Relaxed structures: YbRh6P4

In YbRh6P4, one P atom in 12 (9-fold site) was replaced by S or Se. All runs used one cell of 33 atoms, in which the atoms and the lattice relaxed.

YbRh6P4 (P3), relaxed in r2SCAN:
{"group": "P3", "cell": {"a": 6.983, "c": 3.695}, "sites": [["P", "1c", "2/3", "1/3", 0], ["P", "3d", 0.1753, 0.8052, 0.5], ["Rh", "3d", 0.0668, 0.563, 0], ["Rh", "3d", 0.3976, 0.1817, 0.4999], ["Yb", "1a", 0, 0, 0.0001]]}

YbRh6P4 (started in P3), relaxed in PBEsol:
{"group": "P-6", "cell": {"a": 6.932, "c": 3.659}, "sites": [["P", "1d", "1/3", "2/3", 0.5], ["P", "3j", 0.376, 0.1917, 0], ["Rh", "3j", 0.1914, 0.397, 0], ["Rh", "3k", 0.5213, 0.4544, 0.5], ["Yb", "1b", 0, 0, 0.5]]}

YbRh6P4 (P3), relaxed in HSE06:
{"group": "P3", "cell": {"a": 6.953, "c": 3.66}, "sites": [["P", "1b", "1/3", "2/3", 0], ["P", "3d", 0.3755, 0.1954, 0.4999], ["Rh", "3d", 0.1856, 0.3988, 0.5002], ["Rh", "3d", 0.5107, 0.4447, 0], ["Yb", "1a", 0, 0, 0.9999]]}

S substituting for P (9-fold site) in YbRh6P4 (P3), 1 in 12, relaxed in r2SCAN:
{"group": "R3", "cell": {"a": 12.096, "c": 11.144}, "sites": [["P", "3a", 0, 0, 0.3342], ["P", "3a", 0, 0, 0.6658], ["P", "9b", 0.0071, 0.4854, 0.8336], ["P", "9b", 0.0079, 0.4873, 0.5002], ["P", "9b", 0.0083, 0.4874, 0.1661], ["Rh", "9b", 0.0201, 0.2117, 0.3338], ["Rh", "9b", 0.0234, 0.2088, 0.0001], ["Rh", "9b", 0.024, 0.213, 0.6661], ["Rh", "9b", 0.1407, 0.1278, 0.5001], ["Rh", "9b", 0.1425, 0.1299, 0.1695], ["Rh", "9b", 0.1428, 0.1293, 0.8304], ["S", "3a", 0, 0, 0.9999], ["Yb", "9b", 0.0001, 0.667, 0.3333]]}

S substituting for P (9-fold site) in YbRh6P4 (P3), 1 in 12, relaxed in PBEsol:
{"group": "R3", "cell": {"a": 12.002, "c": 11.024}, "sites": [["P", "3a", 0, 0, 0.6677], ["P", "3a", 0, 0, 0.999], ["P", "9b", 0.0033, 0.4806, 0.1668], ["P", "9b", 0.0038, 0.482, 0.8338], ["P", "9b", 0.0042, 0.4818, 0.4994], ["Rh", "9b", 0.0094, 0.2063, 0.6669], ["Rh", "9b", 0.0126, 0.2024, 0.3334], ["Rh", "9b", 0.014, 0.2085, 0.9997], ["Rh", "9b", 0.1381, 0.1311, 0.8335], ["Rh", "9b", 0.1392, 0.1326, 0.5026], ["Rh", "9b", 0.1396, 0.132, 0.164], ["S", "3a", 0, 0, 0.3332], ["Yb", "9b", 0.0001, 0.6669, 0.3333]]}

S substituting for P (9-fold site) in YbRh6P4 (P3), 1 in 12, relaxed in HSE06:
{"group": "R3", "cell": {"a": 12.03, "c": 11.054}, "sites": [["P", "3a", 0, 0, 0.3351], ["P", "3a", 0, 0, 0.6651], ["P", "9b", 0.0058, 0.4819, 0.8336], ["P", "9b", 0.0065, 0.4839, 0.5007], ["P", "9b", 0.0066, 0.4836, 0.1656], ["Rh", "9b", 0.0138, 0.2086, 0.3337], ["Rh", "9b", 0.0187, 0.2033, 0.0001], ["Rh", "9b", 0.0197, 0.2113, 0.6661], ["Rh", "9b", 0.1392, 0.1286, 0.5003], ["Rh", "9b", 0.1405, 0.1302, 0.1704], ["Rh", "9b", 0.1408, 0.1293, 0.8295], ["S", "3a", 0, 0, 0.9997], ["Yb", "9b", 0.0001, 0.6674, 0]]}

Se substituting for P (9-fold site) in YbRh6P4 (P3), 1 in 12, relaxed in r2SCAN:
{"group": "R3", "cell": {"a": 12.152, "c": 11.174}, "sites": [["P", "3a", 0, 0, 0.6681], ["P", "3a", 0, 0, 0.9985], ["P", "9b", 0.0075, 0.4867, 0.168], ["P", "9b", 0.0092, 0.4881, 0.8324], ["P", "9b", 0.0096, 0.4892, 0.4997], ["Rh", "9b", 0.0248, 0.2131, 0.9982], ["Rh", "9b", 0.025, 0.2134, 0.6681], ["Rh", "9b", 0.0254, 0.216, 0.3337], ["Rh", "9b", 0.1411, 0.1267, 0.8333], ["Rh", "9b", 0.1445, 0.1301, 0.1611], ["Rh", "9b", 0.1446, 0.1305, 0.5055], ["Se", "3a", 0, 0, 0.3334], ["Yb", "9b", 0.0006, 0.668, 0.3334]]}

Se substituting for P (9-fold site) in YbRh6P4 (P3), 1 in 12, relaxed in PBEsol:
{"group": "R3", "cell": {"a": 12.069, "c": 11.038}, "sites": [["P", "3a", 0, 0, 0.6679], ["P", "3a", 0, 0, 0.9987], ["P", "9b", 0.0038, 0.4816, 0.1678], ["P", "9b", 0.0053, 0.4826, 0.8327], ["P", "9b", 0.0059, 0.4837, 0.4996], ["Rh", "9b", 0.0159, 0.2086, 0.9984], ["Rh", "9b", 0.016, 0.2087, 0.668], ["Rh", "9b", 0.0163, 0.2106, 0.3336], ["Rh", "9b", 0.1388, 0.1296, 0.8334], ["Rh", "9b", 0.1419, 0.1329, 0.505], ["Rh", "9b", 0.142, 0.1326, 0.1616], ["Se", "3a", 0, 0, 0.3334], ["Yb", "9b", 0.0004, 0.6678, 0.3333]]}

Se substituting for P (9-fold site) in YbRh6P4 (P3), 1 in 12, relaxed in HSE06:
{"group": "R3", "cell": {"a": 12.099, "c": 11.049}, "sites": [["P", "3a", 0, 0, 0.3349], ["P", "3a", 0, 0, 0.665], ["P", "9b", 0.0057, 0.4823, 0.8346], ["P", "9b", 0.0073, 0.4841, 0.4992], ["P", "9b", 0.0076, 0.4847, 0.1662], ["Rh", "9b", 0.0191, 0.2098, 0.335], ["Rh", "9b", 0.0195, 0.2098, 0.6647], ["Rh", "9b", 0.0197, 0.2116, 0.0003], ["Rh", "9b", 0.1395, 0.1274, 0.5001], ["Rh", "9b", 0.1421, 0.1306, 0.1716], ["Rh", "9b", 0.1424, 0.1305, 0.8283], ["Se", "3a", 0, 0, 0], ["Yb", "9b", 0.0007, 0.6682, 0]]}
